Computed properties of BeMnS2 (I-42d)

This crystal was derived from BeZnTe2 (I-42d) by replacing Zn by Mn, then replacing Te by S.

The geometry is from r2SCAN (VASP, 500 eV cutoff) under symmetry constraints. Single-point runs followed with the hybrid HSE06 (VASP). Values from PBEsol (VASP) follow a separate relaxation.

Computing times, on virtual CPUs of a shared Intel Xeon server
Method | k-points | One run
r2SCAN (VASP) | 6×6×6 | not given
PBEsol (VASP) | 6×6×6 | not given
RS-DDH (VASP) | 3×3×3 | not given
HSE06 (VASP) | 3×3×3 | not given
PBEsol+DMFT (w2dynamics) | 8×8×8 | 9.2 min on 8 CPUs
One run is the wall time to compute the 8-atom cell from scratch, at fixed geometry with those k-points, plus any analysis of its bands, orbitals and charges, which differs between methods. One run of RS-DDH (VASP) leaves out the run for its permittivity. Semilocal runs correct the energies, forces and stresses of HSE06 (VASP) for a coarse k-mesh, and a single run's time leaves them out. DMFT's k-points and times are for primitive cells, which can have fewer atoms, and one run covers its bands and all the iterations of its loop.

The formation energy's elemental references include antiferromagnetic fcc Mn and the S8 molecule. Optical values are for the mean permittivity over polarisations, from direct transitions, broadened by 0.1 eV or more, and lack excitons, local fields and phonons. They have a k-mesh of their own (10×10×10), which can leave them a few per cent off. For HSE06 they come from the transitions of r2SCAN, all moved by the difference between the direct gaps, which can jump by a few tenths of an eV where that gap changes its k-point or its bands. The onset of absorption is not the band gap. In tests on known crystals, it was typically 23% too low in PBEsol and 8% too low in r2SCAN, but 9% too high with the hybrid HSE06. Where d or f shells are partly filled, semilocal DFT can put their empty levels several eV too low, or make an insulator a metal, and the spectrum is then far off. In tests on transparent crystals, the index at 589 nm was typically 11% too high in PBEsol and 6% too high in r2SCAN, and 3 or 4% off with the hybrid HSE06. The HSE06 k-mesh is coarse, which can put its gap about 0.05 eV off. Bulk BeMnS2 was computed with one antiparallel order, which can lower its symmetry. At its relaxed geometry under PBEsol, the parallel order ends about 340 meV per magnetic atom higher, and no other order was tried.

The crystal is tetragonal (I-42d). Its primitive cell in extended XYZ format, in Å:
8
Lattice="-2.6464 2.6464 5.0157 2.6464 -2.6464 5.0157 2.6464 2.6464 -5.0157" pbc="T T T"
Be 2.646 0 2.508
Be 0 0 5.016
Mn 0 2.646 2.508
Mn 0 0 0
S 1.323 1.092 3.762
S 3.739 1.323 1.254
S 1.323 1.554 -1.254
S -1.092 1.323 6.27

Mn has 4 S at 2.40 Å; Be has 4 S at 2.13 Å.

At 0 K, the machine-learned potential SevenNet-0 finds no imaginary vibration in a supercell of 64 atoms.

Property | r2SCAN | HSE06 | PBEsol
Band gap (eV) | 2.84 | 3.89 | 1.66
Formation energy (eV/atom) | −1.151 | n/a | −0.797
Volume per atom (Å³) | 17.56 | n/a | 16.60
Onset of strong absorption (10 per μm), in eV | 3.07 | 4.32 | 1.89
Reflectance at 589 nm (%) | 20.0 | 16.0 | 35.8
Refractive index at 589 nm | 2.62 | 2.33 | 3.62

In r2SCAN the valence edge is mainly Mn d and S p; the conduction edge is mainly Mn d. Dynamical mean-field theory (PBEsol+DMFT in w2dynamics; U = 6 eV and J = 0.76 eV on Mn d; a static U of 3 eV on S p) describes the paramagnet at 600 K. Such results depend on U and J, and a gap is typically 0.6 eV off. The paramagnet is an insulator, whose states are 26% Mn d just below the gap and 66% just above. It has a gap of about 3.2 eV and unscreened d moments of up to 4.8 μB.